Relaxed structures: WMo2VTe8

In WMo2VTe8, every Te atom was replaced by S or Se. Each began in the structure of WMo2VTe8, and the atoms and the lattice relaxed within its symmetry.

WMo2VTe8 (Pm), relaxed in r2SCAN+D3(BJ) (VASP):
{"group": "Pm", "cell": {"a": 6.35, "b": 3.506, "c": 13.478, "beta": 93.32}, "sites": [["Mo", "1a", 0.1742, 0, 0.0068], ["Mo", "1b", 0.813, 0.5, 0.9909], ["Te", "1a", 0.0712, 0, 0.4008], ["Te", "1a", 0.4369, 0, 0.6493], ["Te", "1a", 0.5803, 0, 0.1034], ["Te", "1a", 0.8994, 0, 0.8465], ["Te", "1b", 0.0879, 0.5, 0.1514], ["Te", "1b", 0.4071, 0.5, 0.8946], ["Te", "1b", 0.5672, 0.5, 0.3507], ["Te", "1b", 0.9497, 0.5, 0.6035], ["V", "1b", 0.3288, 0.5, 0.5072], ["W", "1a", 0.6844, 0, 0.4949]]}

WMo2VS8 (Pm), relaxed in PBE+D3(BJ) (VASP):
{"group": "Pm", "cell": {"a": 5.685, "b": 3.159, "c": 11.503, "beta": 95.84}, "sites": [["Mo", "1a", 0.1961, 0, 0.0061], ["Mo", "1b", 0.7937, 0.5, 0.9926], ["S", "1a", 0.0669, 0, 0.3893], ["S", "1a", 0.4448, 0, 0.6426], ["S", "1a", 0.5978, 0, 0.115], ["S", "1a", 0.8835, 0, 0.8497], ["S", "1b", 0.1063, 0.5, 0.1493], ["S", "1b", 0.3922, 0.5, 0.8836], ["S", "1b", 0.5527, 0.5, 0.3552], ["S", "1b", 0.9556, 0.5, 0.6152], ["V", "1b", 0.3007, 0.5, 0.5047], ["W", "1a", 0.7097, 0, 0.4967]]}

WMo2VSe8 (Pm), relaxed in PBE+D3(BJ) (VASP):
{"group": "Pm", "cell": {"a": 5.948, "b": 3.267, "c": 12.13, "beta": 94.86}, "sites": [["Mo", "1a", 0.1864, 0, 0.0066], ["Mo", "1b", 0.8024, 0.5, 0.9917], ["Se", "1a", 0.0665, 0, 0.3926], ["Se", "1a", 0.4407, 0, 0.6493], ["Se", "1a", 0.5896, 0, 0.1123], ["Se", "1a", 0.8902, 0, 0.8447], ["Se", "1b", 0.0986, 0.5, 0.1539], ["Se", "1b", 0.3996, 0.5, 0.886], ["Se", "1b", 0.5584, 0.5, 0.3493], ["Se", "1b", 0.9565, 0.5, 0.6118], ["V", "1b", 0.3144, 0.5, 0.506], ["W", "1a", 0.6967, 0, 0.4958]]}
